Relaxed structures: InGaP2

One point defect at a time was put into InGaP2: P vacancy (next to 3 Ga and 1 In); In vacancy. The perfect cell has 36 atoms. Its lattice was held, and the atoms relaxed.

A neutral P vacancy (next to 3 Ga and 1 In) in InGaP2 (P3m1), 36-atom cell, spin-polarized, relaxed in PBEsol (VASP):
{"group": "R3m", "cell": {"a": 11.958, "c": 19.779}, "sites": [["Ga", "9b", 0.2169, 0.4339, 0.6052], ["Ga", "9b", 0.2173, 0.1086, 0.6169], ["Ga", "9b", 0.2211, 0.1106, 0.2761], ["In", "3a", 0, 0, 0.1079], ["In", "3a", 0, 0, 0.4455], ["In", "3a", 0, 0, 0.8219], ["In", "18c", 0.0019, 0.3338, 0.442], ["P", "3a", 0, 0, 0.237], ["P", "3a", 0, 0, 0.5743], ["P", "9b", 0.2027, 0.1014, 0.7378], ["P", "9b", 0.2207, 0.1104, 0.3949], ["P", "9b", 0.2219, 0.111, 0.0578], ["P", "18c", 0.0008, 0.3382, 0.9054]]}

A neutral In vacancy in InGaP2 (P3m1), 36-atom cell, spin-polarized, relaxed in PBEsol (VASP):
{"group": "R3m", "cell": {"a": 11.958, "c": 19.779}, "sites": [["Ga", "9b", 0.2134, 0.1067, 0.9437], ["Ga", "9b", 0.218, 0.109, 0.6136], ["Ga", "9b", 0.2211, 0.4423, 0.9439], ["In", "3a", 0, 0, 0.1146], ["In", "3a", 0, 0, 0.4417], ["In", "18c", 0.0124, 0.3428, 0.4446], ["P", "3a", 0, 0, 0.2424], ["P", "3a", 0, 0, 0.5699], ["P", "3a", 0, 0, 0.8979], ["P", "9b", 0.1787, 0.0893, 0.7326], ["P", "9b", 0.2204, 0.4408, 0.0637], ["P", "9b", 0.2221, 0.4441, 0.7306], ["P", "18c", 0.0001, 0.3353, 0.2412]]}
